Relaxed structures: ZnSe2

In ZnSe2, every Zn atom was replaced by Cd or Hg. Each began in the structure of ZnSe2, and the atoms and the lattice relaxed within its symmetry.

CdSe2 (Pa-3), relaxed in PBE (Quantum ESPRESSO):
{"group": "Pa-3", "cell": {"a": 6.748}, "sites": [["Cd", "4a", 0, 0, 0], ["Se", "8c", 0.1025, 0.6025, 0.8975]]}

HgSe2 (Pa-3), held on the lattice of ZnSe2, relaxed in PBE (Quantum ESPRESSO):
{"group": "Pa-3", "cell": {"a": 6.363}, "sites": [["Hg", "4a", 0, 0, 0], ["Se", "8c", 0.1058, 0.6058, 0.8942]]}
